Relaxed structures: LiBeP

In LiBeP, every Be atom was replaced by Ca or Cd. Each began in the structure of LiBeP, and the atoms and the lattice relaxed within its symmetry.

LiBeP (F-43m), relaxed in PBEsol (Quantum ESPRESSO):
{"group": "F-43m", "cell": {"a": 5.333}, "sites": [["Be", "4b", 0, 0, 0.5], ["Li", "4a", 0, 0, 0], ["P", "4c", 0.25, 0.25, 0.25]]}

LiBeP (F-43m), relaxed in LDA (GPAW):
{"group": "F-43m", "cell": {"a": 5.3}, "sites": [["Be", "4b", 0, 0, 0.5], ["Li", "4a", 0, 0, 0], ["P", "4c", 0.25, 0.25, 0.25]]}

LiBeP (F-43m), relaxed in r2SCAN+D3(BJ) (GPAW):
{"group": "F-43m", "cell": {"a": 5.343}, "sites": [["Be", "4b", 0, 0, 0.5], ["Li", "4a", 0, 0, 0], ["P", "4c", 0.25, 0.25, 0.25]]}

LiCaP (F-43m), relaxed in PBEsol (Quantum ESPRESSO):
{"group": "F-43m", "cell": {"a": 6.426}, "sites": [["Ca", "4b", 0, 0, 0.5], ["Li", "4a", 0, 0, 0], ["P", "4c", 0.25, 0.25, 0.25]]}

LiCaP (F-43m), relaxed in LDA (GPAW):
{"group": "F-43m", "cell": {"a": 6.363}, "sites": [["Ca", "4b", 0, 0, 0.5], ["Li", "4a", 0, 0, 0], ["P", "4c", 0.25, 0.25, 0.25]]}

LiCaP (F-43m), relaxed in r2SCAN+D3(BJ) (GPAW):
{"group": "F-43m", "cell": {"a": 6.458}, "sites": [["Ca", "4b", 0, 0, 0.5], ["Li", "4a", 0, 0, 0], ["P", "4c", 0.25, 0.25, 0.25]]}

LiCdP (F-43m), relaxed in r2SCAN (VASP):
{"group": "F-43m", "cell": {"a": 6.092}, "sites": [["Cd", "4b", 0, 0, 0.5], ["Li", "4a", 0, 0, 0], ["P", "4c", 0.25, 0.25, 0.25]]}

LiCdP (F-43m), relaxed in r2SCAN+D3(BJ) (GPAW):
{"group": "F-43m", "cell": {"a": 6.05}, "sites": [["Cd", "4b", 0, 0, 0.5], ["Li", "4a", 0, 0, 0], ["P", "4c", 0.25, 0.25, 0.25]]}
